Relaxed structures: HfZrCN

Films of HfZrCN with (11-20) faces were cut to different thicknesses. Each has the bulk's composition, and bare surfaces. The in-plane lattice was held at the bulk's, and all atoms relaxed.

The (11-20) surface of HfZrCN (R3m), 4.9 Å film, relaxed in PBEsol (VASP):
12
Lattice="5.6162 -0.0002 0 -1.87 5.2928 0 0 0 16.2408" pbc="T T F"
C 0.919 1.319 6.471
Hf 4.614 2.681 6.628
N 2.855 3.955 6.641
Zr 0.987 5.273 6.601
Hf 0.01 0.016 8.12
N 3.768 1.342 8.12
Zr 1.846 2.623 8.12
C -0.024 3.965 8.12
Hf 4.614 2.681 9.613
N 2.855 3.955 9.6
Zr 0.987 5.273 9.64
C 0.919 1.319 9.77

The (11-20) surface of HfZrCN (R3m), 6.5 Å film, relaxed in PBEsol (VASP):
16
Lattice="5.6162 -0.0002 0 -1.87 5.2928 0 0 0 17.8612" pbc="T T F"
C 0.915 1.326 6.525
N 2.854 3.95 6.65
Zr 0.969 5.291 6.631
Hf 4.629 2.652 6.676
Hf 0.011 0.011 8.015
Zr 1.857 2.639 8.041
C -0.021 3.965 8.042
N 3.77 1.335 8.059
C 0.914 1.319 9.819
Hf -0.924 2.658 9.847
N 2.835 3.982 9.803
Zr 0.922 5.286 9.821
Hf 5.564 0.006 11.186
N 3.789 1.304 11.212
Zr 1.904 2.645 11.231
C -0.02 3.972 11.336

The (11-20) surface of HfZrCN (R3m), 8.1 Å film, relaxed in PBEsol (VASP):
20
Lattice="5.6162 -0.0002 0 -1.87 5.2928 0 0 0 19.4816" pbc="T T F"
C 0.929 1.316 6.513
Zr 0.964 5.285 6.619
Hf 4.623 2.667 6.659
N 2.862 3.947 6.663
Hf 0.011 0.013 8.069
N 3.768 1.338 8.061
Zr 1.848 2.63 8.064
C -0.024 3.964 8.067
Zr 2.8 0.004 9.741
C 0.916 1.315 9.741
Hf -0.93 2.655 9.741
N 2.841 3.983 9.741
Hf 0.011 0.013 11.413
N 3.768 1.338 11.42
Zr 1.848 2.63 11.417
C -0.024 3.964 11.415
Hf 4.623 2.667 12.822
N 2.862 3.947 12.819
Zr 0.964 5.285 12.862
C 0.929 1.316 12.968

The (11-20) surface of HfZrCN (R3m), 9.7 Å film, relaxed in PBEsol (VASP):
24
Lattice="5.6162 -0.0002 0 -1.87 5.2928 0 0 0 21.102" pbc="T T F"
C 0.924 1.319 6.514
Zr 0.965 5.282 6.587
Hf 4.624 2.66 6.653
N 2.856 3.95 6.666
Hf 0.013 0.015 8.056
N 3.769 1.337 8.062
Zr 1.85 2.628 8.062
C -0.023 3.962 8.069
Zr 0.928 5.291 9.741
C 0.914 1.315 9.752
Hf -0.926 2.657 9.775
N 2.838 3.985 9.759
Hf 0.009 0.01 11.327
N 3.773 1.339 11.343
Zr 1.863 2.644 11.361
C -0.021 3.961 11.35
C 0.912 1.315 13.033
Hf -0.922 2.662 13.046
N 2.834 3.984 13.04
Zr 0.915 5.275 13.04
Hf 5.559 0.014 14.449
N 3.791 1.304 14.436
Zr 1.9 2.636 14.515
C -0.011 3.965 14.588
